Orthorhombic Fe10Ga5Sn from first principles

This crystal was built from Fe5Ga3 (Cmmm) by replacing 16.7% of the Ga by Sn in an ordered pattern.

Structure relaxed by PBEsol in the program VASP. Also run on that structure: r2SCAN (VASP). Relaxed separately: the machine-learned potential SevenNet-l3i5.

Computing times, on virtual CPUs of a shared Intel Xeon server
Method | k-points | One run
PBEsol (VASP) | 6×6×6 | not given
r2SCAN (VASP) | 6×6×6 | not given
SevenNet-l3i5 | n/a | under 1 s on 1 CPU
PBEsol+DMFT (w2dynamics) | 6×6×6 | 15 min on 16 CPUs
One run is the wall time to compute the 16-atom cell from scratch, at fixed geometry with those k-points, plus any analysis of its bands, orbitals and charges, which differs between methods. DMFT's k-points and times are for primitive cells, which can have fewer atoms, and one run covers its bands and all the iterations of its loop.

The density of states is a broadened average over interpolated bands, and can be 20% or more from the value at the Fermi level itself. Bulk Fe10Ga5Sn was computed with parallel spins. At its relaxed geometry under PBEsol, one antiparallel start ends about 160 meV per magnetic atom higher, and no other order was tried.

The crystal is orthorhombic (Immm). Its primitive cell in fractional coordinates:
a, b, c = 6.344, 6.344, 6.344 Å; α, β, γ = 109.33°, 68.37°, 72.52°
Fe 0 0 0
Fe 0 0.5 0.5
Fe 0.9924 0.2552 0.7523
Fe 0.0076 0.7448 0.2477
Fe 0.5029 0.7448 0.7523
Fe 0.4971 0.2552 0.2477
Fe 0.2541 0.2612 0.007
Fe 0.2541 0.7388 0.4847
Fe 0.7459 0.2612 0.5153
Fe 0.7459 0.7388 0.993
Sn 0.5 0 0.5
Ga 0.5 0.5 0
Ga 0.7731 0.9818 0.7549
Ga 0.7731 0.472 0.2451
Ga 0.2269 0.528 0.7549
Ga 0.2269 0.0182 0.2451

Property | PBEsol | SevenNet-l3i5 | r2SCAN
Formation energy (eV/atom) | −0.067 | −0.124 | n/a
Spin moment per atom (μB) | 1.20 | n/a | 1.57
Volume per atom (Å³) | 12.27 | 13.01 | n/a
Bulk modulus (GPa) | n/a | 132 | n/a
Density of states within 0.4 eV of E_F (states/eV per atom) | 0.93 | n/a | 0.57

It has no band gap in PBEsol, and the states at the Fermi level are mainly Fe d. Dynamical mean-field theory (PBEsol+DMFT in w2dynamics; U = 6.6 eV and J = 0.82 eV on Fe d) describes the paramagnet at 600 K. Such results depend on U and J. The paramagnet is a bad metal, in which d electrons of Fe scatter too strongly to form quasiparticles, so it has no mass enhancement. It has unscreened d moments of up to 1.8 μB.

At 0 K, SevenNet-l3i5 finds no imaginary vibration at the zone centre.